Crystal record: Cs3RbN6Cl2 (P4)

Cs3RbN6Cl2 was built from Rb2N3I (P4/mbm) by replacing 75% of the Rb by Cs in an ordered pattern, then replacing I by Cl.

Structure relaxed by r2SCAN in our DFT code. Also run on that structure: the hybrid HSE06 (our DFT code). Relaxed separately: PBEsol (our DFT code) and the machine-learned potential PET-OMat-S.

Computing times, on virtual CPUs of a shared AMD EPYC server
Method | k-points | One run
r2SCAN (our DFT code) | 4×4×3 | 47 s on 1 CPU
PBEsol (our DFT code) | 4×4×3 | 30 s on 1 CPU
r2SCAN+D3(BJ) (our DFT code) | 4×4×3 | 1.7 min on 1 CPU
SCAN+rVV10 (VASP) | 4×4×3 | not given
HSE06 (our DFT code) | 3×3×2 | 68 s on 1 CPU
DD-RSH-CAM (our DFT code) | 3×3×2 | 2 min on 1 CPU
HSE06+BSE (VASP) | 4×4×3 | not given
PET-OMat-S | n/a | under 1 s on 1 CPU
One run is the wall time to compute the 12-atom cell from scratch, at fixed geometry with those k-points, plus any analysis of its bands, orbitals and charges, which differs between methods. One run of DD-RSH-CAM (our DFT code) leaves out the run for its permittivity. The time of a method with +BSE in its name includes its semilocal bands and screening, but not the run whose gap it borrows.

Property | Method and value
Band gap (eV) | r2SCAN gives 4.55, HSE06 gives 5.28, PBEsol gives 4.07
Formation energy (eV/atom) | r2SCAN gives −0.869, PBEsol gives −0.805, PET-OMat-S gives −0.842
Volume per atom (Å³) | r2SCAN gives 25.43, PBEsol gives 24.53, PET-OMat-S gives 26.76
Mean static permittivity | r2SCAN gives 6.9, PBEsol gives 8.0
Bulk modulus (GPa) | PBEsol gives 17
Harmonic-mean electron mass (m_e) | r2SCAN gives 0.792, PBEsol gives 0.787

In r2SCAN the gap is direct; the valence edge is mainly N p; the conduction edge is mainly Cs d and N p. Local-orbital LDA in the program CP2K disagrees on the harmonic-mean electron mass, giving 1.521 m_e. The hybrid DD-RSH-CAM in our DFT code disagrees on the band gap, giving 7.26 eV. Excitons were added by the Bethe-Salpeter equation (HSE06+BSE, in VASP), on PBEsol bands moved rigidly to the gap of HSE06. In tests, such excitons' binding energies lay up to 35% above those of published calculations. The ions are held still. In a polar crystal their screening weakens the real binding, at times severalfold if it is well under 1 eV. The equation's k-mesh and limited bands can put its refractive index 5% off, or 10% near the absorption edge. HSE06's gap is often 1 to 3 eV too narrow in a wide-gap crystal, and about 1 eV in a thin film, which puts the excitons too low by as much, and an index up to 15% too high. In HSE06+BSE, the lowest direct exciton's binding energy is 2.59 eV and the mean refractive index at 589 nm is 1.78. The binding energy counts from the smallest direct gap, and that exciton is dark or weak.

At 0 K, r2SCAN finds no imaginary vibration at the zone centre, though PET-OMat-S finds it unstable, with imaginary vibration at the zone centre (down to 70i cm⁻¹).

Tetragonal, P4 (No. 75), with a = 6.158 Å, c = 8.047 Å
N 2c (0, 1/2, 0.495), 4d (0.370, 0.140, 0.495)
Cs 1a (0, 0, 0.237), 1a (0, 0, 0.758), 1b (1/2, 1/2, 0.769)
Rb 1b (1/2, 1/2, 0.251)
Cl 2c (0, 1/2, 0.007)

Cs has 4 Cl at 3.59 to 3.68 and 4 N at 3.20 to 3.23 Å; Rb has 4 Cl at 3.65 and 4 N at 3.07 Å.